Relaxed structures: Si3N4

In Si3N4, a fraction x of the Si atoms was replaced by Sn. Every composition used one cell of 14 atoms with 6 of these sites, and the atoms and the lattice relaxed.

Sn2SiN4 (P21/m), relaxed in PBEsol (our DFT code):
{"group": "P2_1/m", "cell": {"a": 8.414, "b": 3.234, "c": 8.437, "beta": 118.54}, "sites": [["N", "2e", 0.0191, 0.25, 0.3242], ["N", "2e", 0.323, 0.25, 0.0086], ["N", "2e", 0.351, 0.75, 0.673], ["N", "2e", 0.3559, 0.75, 0.2972], ["Si", "2e", 0.4174, 0.25, 0.2415], ["Sn", "2e", 0.1797, 0.75, 0.4034], ["Sn", "2e", 0.2515, 0.75, 0.8492]]}

Sn2SiN4 (P21/m), relaxed in LDA (CP2K):
{"group": "P2_1/m", "cell": {"a": 8.296, "b": 3.203, "c": 8.316, "beta": 118.58}, "sites": [["N", "2e", 0.0067, 0.75, 0.3219], ["N", "2e", 0.2995, 0.25, 0.3569], ["N", "2e", 0.3237, 0.75, 0.0209], ["N", "2e", 0.327, 0.75, 0.6514], ["Si", "2e", 0.2426, 0.75, 0.4187], ["Sn", "2e", 0.1509, 0.75, 0.7509], ["Sn", "2e", 0.4027, 0.25, 0.1789]]}
